Relaxed structures: SrS2

In SrS2, one S atom in 16 was replaced by P or Br. All runs used one cell of 24 atoms, in which the atoms and the lattice relaxed.

P substituting for S in SrS2 (I4/mcm), 1 in 16, spin-polarized, relaxed in r2SCAN (VASP):
{"group": "Imm2", "cell": {"a": 8.621, "b": 15.526, "c": 8.67}, "sites": [["P", "2b", 0, 0.5, 0.385], ["S", "2a", 0, 0, 0.3767], ["S", "2a", 0, 0, 0.6196], ["S", "2b", 0, 0.5, 0.6273], ["S", "4c", 0.1213, 0.5, 0.0045], ["S", "4c", 0.1229, 0, 0.9975], ["S", "4d", 0, 0.2486, 0.1206], ["S", "4d", 0, 0.2501, 0.878], ["S", "8e", 0.1219, 0.2496, 0.4993], ["Sr", "8e", 0.2494, 0.3748, 0.7502], ["Sr", "8e", 0.2498, 0.1271, 0.748]]}

P substituting for S in SrS2 (I4/mcm), 1 in 16, spin-polarized, relaxed in PBEsol (VASP) (doubtful):
{"group": "Imm2", "cell": {"a": 8.465, "b": 15.442, "c": 8.514}, "sites": [["P", "2b", 0, 0.5, 0.378], ["S", "2a", 0, 0, 0.375], ["S", "2a", 0, 0, 0.6224], ["S", "2b", 0, 0.5, 0.6277], ["S", "4c", 0.1232, 0.5, 0.0037], ["S", "4c", 0.1255, 0, 0.9984], ["S", "4d", 0, 0.2487, 0.1236], ["S", "4d", 0, 0.2498, 0.876], ["S", "8e", 0.1244, 0.249, 0.4994], ["Sr", "8e", 0.2487, 0.3743, 0.7494], ["Sr", "8e", 0.2495, 0.373, 0.2495]]}

Br substituting for S in SrS2 (I4/mcm), 1 in 16, spin-polarized, relaxed in r2SCAN (VASP):
{"group": "Imm2", "cell": {"a": 8.674, "b": 15.377, "c": 8.826}, "sites": [["Br", "2b", 0, 0.5, 0.3616], ["S", "2a", 0, 0, 0.3767], ["S", "2a", 0, 0, 0.6153], ["S", "2b", 0, 0.5, 0.6763], ["S", "4c", 0.1218, 0.5, 0.0073], ["S", "4c", 0.1219, 0, 0.9949], ["S", "4d", 0, 0.2495, 0.1188], ["S", "4d", 0, 0.2505, 0.88], ["S", "8e", 0.1214, 0.2521, 0.4974], ["Sr", "8e", 0.2449, 0.1276, 0.7437], ["Sr", "8e", 0.2491, 0.3761, 0.7509]]}

Br substituting for S in SrS2 (I4/mcm), 1 in 16, spin-polarized, relaxed in PBEsol (VASP):
{"group": "Imm2", "cell": {"a": 8.536, "b": 15.241, "c": 8.696}, "sites": [["Br", "2b", 0, 0.5, 0.3609], ["S", "2a", 0, 0, 0.3748], ["S", "2a", 0, 0, 0.6172], ["S", "2b", 0, 0.5, 0.6778], ["S", "4c", 0.1237, 0.5, 0.0073], ["S", "4c", 0.1241, 0, 0.995], ["S", "4d", 0, 0.2496, 0.1207], ["S", "4d", 0, 0.2506, 0.8781], ["S", "8e", 0.1236, 0.2519, 0.4972], ["Sr", "8e", 0.2452, 0.1275, 0.7439], ["Sr", "8e", 0.2488, 0.3763, 0.7507]]}
